Relaxed structures: VSe2

Biaxial strain was applied to a sheet of VSe2 in its plane. Positive strain is tensile. Only the atoms relaxed in the strained cells.

A sheet of VSe2, spin-polarized, relaxed in PBEsol:
3
Lattice="3.2611 0 0 -1.6305 2.8242 0 0 0 16.1472" pbc="T T F"
Se 0 1.883 6.495
V 0 0 8.074
Se 1.631 0.941 9.652

A sheet of VSe2, +0.8% biaxial strain in its plane, spin-polarized, not the ground state, relaxed in PBEsol:
3
Lattice="3.2874 0 0 -1.6437 2.847 0 0 0 16.1472" pbc="T T F"
Se 0 1.898 6.505
V 0 0 8.074
Se 1.644 0.949 9.642

A sheet of VSe2, +1.6% biaxial strain in its plane, spin-polarized, not the ground state, relaxed in PBEsol:
3
Lattice="3.3135 0 0 -1.6567 2.8696 0 0 0 16.1472" pbc="T T F"
Se 0 1.913 6.515
V 0 0 8.074
Se 1.657 0.957 9.633

A sheet of VSe2, +2.4% biaxial strain in its plane, spin-polarized, not the ground state, relaxed in PBEsol:
3
Lattice="3.3396 0 0 -1.6698 2.8922 0 0 0 16.1472" pbc="T T F"
Se 0 1.928 6.524
V 0 0 8.074
Se 1.67 0.964 9.623
